Computed properties of Y2Sc3InN6 (P3m1)

This crystal was derived from Y2Sc3GaN6 (P3m1; itself made from ScN by substitution) by replacing Ga by In.

We optimised the atoms and lattice with plane-wave PBEsol in VASP, keeping the symmetry. We then ran the hybrid B3LYP (VASP) on the result. For comparison we relaxed it with the machine-learned potential SevenNet-l3i5.

Computing times, on virtual CPUs of a shared server
Method | k-points | One run
PBEsol (VASP) | 11×11×2 | 2.6 min on 2 CPUs
r2SCAN (VASP) | 11×11×2 | 7 min on 2 CPUs
B3LYP (VASP) | 6×6×1 | 9.6 min on 8 CPUs
SevenNet-l3i5 | n/a | 1.2 s on 1 CPU
One run is the wall time to compute the 12-atom cell from scratch, at fixed geometry with those k-points, plus any analysis of its bands, orbitals and charges, which differs between methods.

The crystal is trigonal (P3m1). Its primitive cell in extended XYZ format, in Å:
12
Lattice="1.6445 -2.8483 0 -3.2889 0 0 0 0 -15.9362" pbc="T T T"
N 0 -1.899 -14.664
N 0 0 -11.862
N -1.644 -0.949 -9.162
N 0 -1.899 -6.671
N 0 0 -4.13
N -1.644 -0.949 -1.274
Sc 0 0 -0.015
Sc 0 0 -7.96
Sc -1.644 -0.949 -5.418
In 0 -1.899 -10.531
Y -1.644 -0.949 -13.246
Y 0 -1.899 -2.717

Y has 6 N at 2.35 to 2.38 Å; Sc has 6 N at 2.25 to 2.30 Å; In has 6 N at 2.32 to 2.34 Å.

Property | Method and value
Band gap (eV) | PBEsol gives 0.36, B3LYP gives 1.85
Formation energy (eV/atom) | PBEsol gives −1.606, SevenNet-l3i5 gives −1.479
Volume per atom (Å³) | PBEsol gives 12.44, SevenNet-l3i5 gives 12.87
Bulk modulus (GPa) | SevenNet-l3i5 gives 178
Harmonic-mean electron mass (m_e) | PBEsol gives 0.314
Harmonic-mean hole mass (m_e) | PBEsol gives 0.41

In PBEsol the gap is indirect; the valence edge is mainly N p; the conduction edge is mainly Sc d and Y d.

At 0 K, SevenNet-l3i5 finds no imaginary vibration in a supercell of 48 atoms.